Crystal record: CaMg11Pd (C2/m)

The starting structure is a calculated one from the Alexandria database (agm005704026).

How was it computed?
Our DFT code relaxed the cell in r2SCAN, with our DFT code's soft PAW datasets, plane waves to 500 eV, Gaussian smearing of 0.1 eV. A copy was also relaxed with PBEsol (our DFT code) and the machine-learned potential PET-OMAD-S.

Computing times, on virtual CPUs of a shared AMD EPYC server
Method | k-points | One run
r2SCAN (our DFT code) | 6×6×5 | 2.2 min on 1 CPU
r2SCAN (VASP) | 6×6×5 | not given
PBEsol (our DFT code) | 6×6×5 | 2.2 min on 1 CPU
LAK (VASP) | 6×6×5 | not given
HSE06 (our DFT code) | 6×6×5 | 56 s on 12 CPUs
PET-OMAD-S | n/a | under 1 s on 1 CPU
One run is the wall time to compute the 13-atom cell from scratch, at fixed geometry with those k-points, plus any analysis of its bands, orbitals and charges, which differs between methods.

The density of states is a broadened average over interpolated bands, and can be 20% or more from the value at the Fermi level itself.

Where are the atoms?
The crystal is monoclinic, C2/m (No. 12), with a = 5.747 Å, b = 14.403 Å, c = 7.650 Å, β = 110.8°. Its sites are Mg 2c (0, 0, 1/2), 4e (1/4, 1/4, 0), 8j (0.096, 0.3963, 0.222), 8j (0.189, 0.1693, 0.361); Ca 2a (0, 0, 0); Pd 2d (0, 1/2, 1/2).

What does the calculation predict?
Method | Formation energy (eV/atom) | Bulk modulus (GPa) | Density of states within 0.4 eV of E_F (states/eV per atom)
r2SCAN | −0.138 | n/a | 0.44
PBEsol | −0.133 | 41 | 0.47
PET-OMAD-S | −0.134 | 39 | n/a

Local-orbital optB88-vdW in the program CP2K has no result, as it failed a test of convergence.

What is known of its stability?
At 0 K, PBEsol finds no imaginary vibration at the zone centre.